Relaxed structures: KNbO3

In KNbO3, one K atom in 7 was replaced by Na, Mg or Cd. All runs used one cell of 35 atoms, in which the atoms and the lattice relaxed.

Na substituting for K in KNbO3 (R3m), 1 in 7, relaxed in PBEsol (VASP):
{"group": "R3", "cell": {"a": 14.934, "c": 6.935}, "sites": [["K", "9b", 0.0475, 0.8092, 0.1718], ["K", "9b", 0.1427, 0.4285, 0.5056], ["Na", "3a", 0, 0, 0.4793], ["Nb", "3a", 0, 0, 0.9936], ["Nb", "9b", 0.0474, 0.8101, 0.6614], ["Nb", "9b", 0.1433, 0.4291, 0.9955], ["O", "9b", 0.0238, 0.9047, 0.8537], ["O", "9b", 0.0242, 0.4054, 0.8533], ["O", "9b", 0.0709, 0.2129, 0.5201], ["O", "9b", 0.0715, 0.7152, 0.5182], ["O", "9b", 0.1178, 0.0234, 0.1895], ["O", "9b", 0.1669, 0.3341, 0.8523], ["O", "9b", 0.1915, 0.7375, 0.186]]}

Mg substituting for K in KNbO3 (R3m), 1 in 7, relaxed in PBEsol (VASP):
{"group": "R3", "cell": {"a": 14.883, "c": 6.937}, "sites": [["K", "9b", 0.0478, 0.8095, 0.1765], ["K", "9b", 0.1427, 0.4286, 0.5129], ["Mg", "3a", 0, 0, 0.399], ["Nb", "3a", 0, 0, 0.9906], ["Nb", "9b", 0.0491, 0.809, 0.6726], ["Nb", "9b", 0.1429, 0.4274, 0.014], ["O", "9b", 0.0244, 0.4064, 0.8488], ["O", "9b", 0.0244, 0.9044, 0.8525], ["O", "9b", 0.0702, 0.212, 0.5177], ["O", "9b", 0.0713, 0.715, 0.5113], ["O", "9b", 0.1125, 0.0217, 0.1991], ["O", "9b", 0.1678, 0.832, 0.8469], ["O", "9b", 0.1931, 0.7358, 0.1828]]}

Cd substituting for K in KNbO3 (R3m), 1 in 7, relaxed in PBEsol (VASP):
{"group": "R3", "cell": {"a": 14.895, "c": 6.915}, "sites": [["Cd", "3a", 0, 0, 0.5451], ["K", "9b", 0.0476, 0.238, 0.1546], ["K", "9b", 0.1429, 0.7144, 0.4898], ["Nb", "3a", 0, 0, 0.002], ["Nb", "9b", 0.0482, 0.239, 0.6551], ["Nb", "9b", 0.1425, 0.7151, 0.9919], ["O", "9b", 0.0011, 0.5005, 0.4869], ["O", "9b", 0.0226, 0.1158, 0.8111], ["O", "9b", 0.0229, 0.6181, 0.8229], ["O", "9b", 0.0693, 0.86, 0.486], ["O", "9b", 0.0724, 0.3571, 0.4847], ["O", "9b", 0.119, 0.0952, 0.1518], ["O", "9b", 0.1925, 0.456, 0.1512]]}
